Relaxed structures: K2SnSe3

In K2SnSe3, every K atom was replaced by Na, Ag or Tl. Each began in the structure of K2SnSe3, and the atoms and the lattice relaxed within its symmetry.

K2SnSe3 (P-1), relaxed in PBEsol (VASP):
{"group": "P-1", "cell": {"a": 6.811, "b": 7.561, "c": 8.67, "alpha": 75.81, "beta": 75.35, "gamma": 67.8}, "sites": [["K", "2i", 0.1379, 0.4734, 0.6861], ["K", "2i", 0.3837, 0.7915, 0.8992], ["Se", "2i", 0.1402, 0.1941, 0.0697], ["Se", "2i", 0.2366, 0.0479, 0.5434], ["Se", "2i", 0.3509, 0.5902, 0.2888], ["Sn", "2i", 0.1519, 0.9358, 0.3115]]}

Tl2SnSe3 (P-1), held on the lattice of K2SnSe3, relaxed in PBEsol (VASP):
{"group": "P-1", "cell": {"a": 6.811, "b": 7.56, "c": 8.671, "alpha": 75.81, "beta": 75.34, "gamma": 67.81}, "sites": [["Se", "2i", 0.1403, 0.1864, 0.0608], ["Se", "2i", 0.229, 0.073, 0.5293], ["Se", "2i", 0.3719, 0.5939, 0.2679], ["Sn", "2i", 0.1487, 0.9331, 0.313], ["Tl", "2i", 0.0682, 0.4997, 0.7019], ["Tl", "2i", 0.3898, 0.7953, 0.9046]]}
